Relaxed structures: Cu2CdSnS4

A uniaxial stress strained Cu2CdSnS4 along [110]. Positive strain is tensile. The atoms and the rest of the lattice relaxed, so that the only stress is the imposed one.

Cu2CdSnS4 (I-42m), relaxed in HSE06 (VASP):
{"group": "I-42m", "cell": {"a": 5.618, "c": 10.912}, "sites": [["Cd", "2a", 0, 0, 0], ["Cu", "4d", 0, 0.5, 0.25], ["S", "8i", 0.2395, 0.2395, 0.6364], ["Sn", "2b", 0, 0, 0.5]]}

Cu2CdSnS4 (I-42m), relaxed in SOGGA (VASP):
{"group": "I-42m", "cell": {"a": 5.515, "c": 10.775}, "sites": [["Cd", "2a", 0, 0, 0], ["Cu", "4d", 0, 0.5, 0.25], ["S", "8i", 0.2433, 0.2433, 0.6418], ["Sn", "2b", 0, 0, 0.5]]}

Cu2CdSnS4 (I-42m), relaxed in AM05 (SIESTA):
{"group": "I-42m", "cell": {"a": 5.559, "c": 10.87}, "sites": [["Cd", "2a", 0, 0, 0], ["Cu", "4d", 0, 0.5, 0.25], ["S", "8i", 0.2451, 0.2451, 0.6419], ["Sn", "2b", 0, 0, 0.5]]}

Cu2CdSnS4 (I-42m), -1% uniaxial strain along [110], relaxed in HSE06 (VASP):
{"group": "Fmm2", "cell": {"a": 7.865, "b": 7.943, "c": 10.986}, "sites": [["Cd", "4a", 0, 0, 0.9993], ["Cu", "8b", 0.25, 0.25, 0.2493], ["S", "8c", 0, 0.2394, 0.3642], ["S", "8d", 0.24, 0, 0.6368], ["Sn", "4a", 0, 0, 0.4999]]}

Cu2CdSnS4 (I-42m), -1% uniaxial strain along [110], relaxed in PBEsol (VASP):
{"group": "Fmm2", "cell": {"a": 7.752, "b": 7.829, "c": 10.906}, "sites": [["Cd", "4a", 0, 0, 0.9994], ["Cu", "8b", 0.25, 0.25, 0.2493], ["S", "8c", 0, 0.2432, 0.3593], ["S", "8d", 0.2436, 0, 0.6418], ["Sn", "4a", 0, 0, 0.4998]]}

Cu2CdSnS4 (I-42m), -1% uniaxial strain along [110], relaxed in r2SCAN (VASP):
{"group": "Fmm2", "cell": {"a": 7.818, "b": 7.895, "c": 10.956}, "sites": [["Cd", "4a", 0, 0, 0.9993], ["Cu", "8b", 0.25, 0.25, 0.2494], ["S", "8c", 0, 0.2411, 0.361], ["S", "8d", 0.2416, 0, 0.6401], ["Sn", "4a", 0, 0, 0.4999]]}

Cu2CdSnS4 (I-42m), -1% uniaxial strain along [110], relaxed in SOGGA (VASP):
{"group": "Fmm2", "cell": {"a": 7.722, "b": 7.798, "c": 10.85}, "sites": [["Cd", "4a", 0, 0, 0.9993], ["Cu", "8b", 0.25, 0.25, 0.2493], ["S", "8c", 0, 0.2432, 0.359], ["S", "8d", 0.2436, 0, 0.6421], ["Sn", "4a", 0, 0, 0.4999]]}

Cu2CdSnS4 (I-42m), -1% uniaxial strain along [110], relaxed in AM05 (SIESTA):
{"group": "Fmm2", "cell": {"a": 7.783, "b": 7.859, "c": 10.947}, "sites": [["Cd", "4a", 0, 0, 0.9994], ["Cu", "8b", 0.25, 0.25, 0.2493], ["S", "8c", 0, 0.2451, 0.3588], ["S", "8d", 0.2454, 0, 0.6422], ["Sn", "4a", 0, 0, 0.4999]]}

Cu2CdSnS4 (I-42m), -0.5% uniaxial strain along [110], relaxed in HSE06 (VASP):
{"group": "Fmm2", "cell": {"a": 7.904, "b": 7.944, "c": 10.95}, "sites": [["Cd", "4a", 0, 0, 0.9997], ["Cu", "8b", 0.25, 0.25, 0.2497], ["S", "8c", 0, 0.2394, 0.3639], ["S", "8d", 0.2397, 0, 0.6366], ["Sn", "4a", 0, 0, 0.5]]}

Cu2CdSnS4 (I-42m), -0.5% uniaxial strain along [110], relaxed in PBEsol (VASP):
{"group": "Fmm2", "cell": {"a": 7.791, "b": 7.83, "c": 10.867}, "sites": [["Cd", "4a", 0, 0, 0.9997], ["Cu", "8b", 0.25, 0.25, 0.2497], ["S", "8c", 0, 0.2433, 0.3589], ["S", "8d", 0.2434, 0, 0.6416], ["Sn", "4a", 0, 0, 0.4999]]}

Cu2CdSnS4 (I-42m), -0.5% uniaxial strain along [110], relaxed in r2SCAN (VASP):
{"group": "Fmm2", "cell": {"a": 7.858, "b": 7.896, "c": 10.919}, "sites": [["Cd", "4a", 0, 0, 0.9996], ["Cu", "8b", 0.25, 0.25, 0.2497], ["S", "8c", 0, 0.2411, 0.3606], ["S", "8d", 0.2414, 0, 0.6399], ["Sn", "4a", 0, 0, 0.5]]}

Cu2CdSnS4 (I-42m), -0.5% uniaxial strain along [110], relaxed in SOGGA (VASP):
{"group": "Fmm2", "cell": {"a": 7.761, "b": 7.798, "c": 10.813}, "sites": [["Cd", "4a", 0, 0, 0.9997], ["Cu", "8b", 0.25, 0.25, 0.2497], ["S", "8c", 0, 0.2433, 0.3586], ["S", "8d", 0.2435, 0, 0.6419], ["Sn", "4a", 0, 0, 0.4999]]}

Cu2CdSnS4 (I-42m), -0.5% uniaxial strain along [110], relaxed in AM05 (SIESTA):
{"group": "Fmm2", "cell": {"a": 7.822, "b": 7.859, "c": 10.909}, "sites": [["Cd", "4a", 0, 0, 0.9997], ["Cu", "8b", 0.25, 0.25, 0.2497], ["S", "8c", 0, 0.2451, 0.3584], ["S", "8d", 0.2452, 0, 0.6421], ["Sn", "4a", 0, 0, 0.4999]]}

Cu2CdSnS4 (I-42m), +0.5% uniaxial strain along [110], relaxed in HSE06 (VASP):
{"group": "Fmm2", "cell": {"a": 7.946, "b": 7.984, "c": 10.876}, "sites": [["Cd", "4a", 0, 0, 0.9997], ["Cu", "8b", 0.25, 0.25, 0.2497], ["S", "8c", 0, 0.2393, 0.3637], ["S", "8d", 0.2395, 0, 0.6368], ["Sn", "4a", 0, 0, 0.4999]]}

Cu2CdSnS4 (I-42m), +0.5% uniaxial strain along [110], relaxed in PBEsol (VASP):
{"group": "Fmm2", "cell": {"a": 7.831, "b": 7.87, "c": 10.793}, "sites": [["Cd", "4a", 0, 0, 0.9997], ["Cu", "8b", 0.25, 0.25, 0.2497], ["S", "8c", 0, 0.2431, 0.3587], ["S", "8d", 0.2433, 0, 0.6418], ["Sn", "4a", 0, 0, 0.4999]]}

Cu2CdSnS4 (I-42m), +0.5% uniaxial strain along [110], relaxed in r2SCAN (VASP):
{"group": "Fmm2", "cell": {"a": 7.899, "b": 7.937, "c": 10.843}, "sites": [["Cd", "4a", 0, 0, 0.9997], ["Cu", "8b", 0.25, 0.25, 0.2497], ["S", "8c", 0, 0.241, 0.3605], ["S", "8d", 0.2412, 0, 0.6401], ["Sn", "4a", 0, 0, 0.4999]]}

Cu2CdSnS4 (I-42m), +0.5% uniaxial strain along [110], relaxed in SOGGA (VASP):
{"group": "Fmm2", "cell": {"a": 7.801, "b": 7.839, "c": 10.736}, "sites": [["Cd", "4a", 0, 0, 0.9997], ["Cu", "8b", 0.25, 0.25, 0.2496], ["S", "8c", 0, 0.2432, 0.3584], ["S", "8d", 0.2433, 0, 0.6421], ["Sn", "4a", 0, 0, 0.4999]]}

Cu2CdSnS4 (I-42m), +0.5% uniaxial strain along [110], relaxed in AM05 (SIESTA):
{"group": "Fmm2", "cell": {"a": 7.863, "b": 7.9, "c": 10.832}, "sites": [["Cd", "4a", 0, 0, 0.9996], ["Cu", "8b", 0.25, 0.25, 0.2498], ["S", "8c", 0, 0.2449, 0.3582], ["S", "8d", 0.2451, 0, 0.6423], ["Sn", "4a", 0, 0, 0.4999]]}

Cu2CdSnS4 (I-42m), +1% uniaxial strain along [110], relaxed in HSE06 (VASP):
{"group": "Fmm2", "cell": {"a": 7.947, "b": 8.023, "c": 10.838}, "sites": [["Cd", "4a", 0, 0, 0.9994], ["Cu", "8b", 0.25, 0.25, 0.2494], ["S", "8c", 0, 0.2391, 0.3639], ["S", "8d", 0.2396, 0, 0.6371], ["Sn", "4a", 0, 0, 0.4999]]}

Cu2CdSnS4 (I-42m), +1% uniaxial strain along [110], relaxed in PBEsol (VASP):
{"group": "Fmm2", "cell": {"a": 7.832, "b": 7.909, "c": 10.755}, "sites": [["Cd", "4a", 0, 0, 0.9994], ["Cu", "8b", 0.25, 0.25, 0.2493], ["S", "8c", 0, 0.243, 0.3589], ["S", "8d", 0.2433, 0, 0.6422], ["Sn", "4a", 0, 0, 0.4998]]}

Cu2CdSnS4 (I-42m), +1% uniaxial strain along [110], relaxed in r2SCAN (VASP):
{"group": "Fmm2", "cell": {"a": 7.9, "b": 7.976, "c": 10.805}, "sites": [["Cd", "4a", 0, 0, 0.9993], ["Cu", "8b", 0.25, 0.25, 0.2494], ["S", "8c", 0, 0.2408, 0.3606], ["S", "8d", 0.2412, 0, 0.6404], ["Sn", "4a", 0, 0, 0.4999]]}

Cu2CdSnS4 (I-42m), +1% uniaxial strain along [110], relaxed in SOGGA (VASP):
{"group": "Fmm2", "cell": {"a": 7.802, "b": 7.878, "c": 10.697}, "sites": [["Cd", "4a", 0, 0, 0.9994], ["Cu", "8b", 0.25, 0.25, 0.2493], ["S", "8c", 0, 0.243, 0.3586], ["S", "8d", 0.2433, 0, 0.6425], ["Sn", "4a", 0, 0, 0.4998]]}

Cu2CdSnS4 (I-42m), +1% uniaxial strain along [110], relaxed in AM05 (SIESTA):
{"group": "Fmm2", "cell": {"a": 7.863, "b": 7.94, "c": 10.796}, "sites": [["Cd", "4a", 0, 0, 0.9994], ["Cu", "8b", 0.25, 0.25, 0.2494], ["S", "8c", 0, 0.2448, 0.3584], ["S", "8d", 0.2451, 0, 0.6427], ["Sn", "4a", 0, 0, 0.4998]]}

Cu2CdSnS4 (I-42m), +1% uniaxial strain along [110], other dimensions held, relaxed in HSE06 (VASP):
{"group": "Fmm2", "cell": {"a": 7.944, "b": 8.023, "c": 10.913}, "sites": [["Cd", "4a", 0, 0, 0.9993], ["Cu", "8b", 0.25, 0.25, 0.2494], ["S", "8c", 0, 0.239, 0.3642], ["S", "8d", 0.2395, 0, 0.6368], ["Sn", "4a", 0, 0, 0.4999]]}

Cu2CdSnS4 (I-42m), +1% uniaxial strain along [110], other dimensions held, relaxed in PBEsol (VASP):
{"group": "Fmm2", "cell": {"a": 7.83, "b": 7.909, "c": 10.829}, "sites": [["Cd", "4a", 0, 0, 0.9994], ["Cu", "8b", 0.25, 0.25, 0.2493], ["S", "8c", 0, 0.243, 0.3591], ["S", "8d", 0.2432, 0, 0.642], ["Sn", "4a", 0, 0, 0.4998]]}

Cu2CdSnS4 (I-42m), +1% uniaxial strain along [110], other dimensions held, relaxed in r2SCAN (VASP):
{"group": "Fmm2", "cell": {"a": 7.897, "b": 7.976, "c": 10.882}, "sites": [["Cd", "4a", 0, 0, 0.9993], ["Cu", "8b", 0.25, 0.25, 0.2494], ["S", "8c", 0, 0.2407, 0.3609], ["S", "8d", 0.2412, 0, 0.6401], ["Sn", "4a", 0, 0, 0.4999]]}

Cu2CdSnS4 (I-42m), +1% uniaxial strain along [110], other dimensions held, relaxed in SOGGA (VASP):
{"group": "Fmm2", "cell": {"a": 7.8, "b": 7.878, "c": 10.775}, "sites": [["Cd", "4a", 0, 0, 0.9994], ["Cu", "8b", 0.25, 0.25, 0.2493], ["S", "8c", 0, 0.243, 0.3588], ["S", "8d", 0.2433, 0, 0.6423], ["Sn", "4a", 0, 0, 0.4998]]}

Cu2CdSnS4 (I-42m), +1% uniaxial strain along [110], other dimensions held, relaxed in AM05 (SIESTA):
{"group": "Fmm2", "cell": {"a": 7.861, "b": 7.94, "c": 10.87}, "sites": [["Cd", "4a", 0, 0, 0.9994], ["Cu", "8b", 0.25, 0.25, 0.2493], ["S", "8c", 0, 0.2448, 0.3586], ["S", "8d", 0.2451, 0, 0.6425], ["Sn", "4a", 0, 0, 0.4998]]}
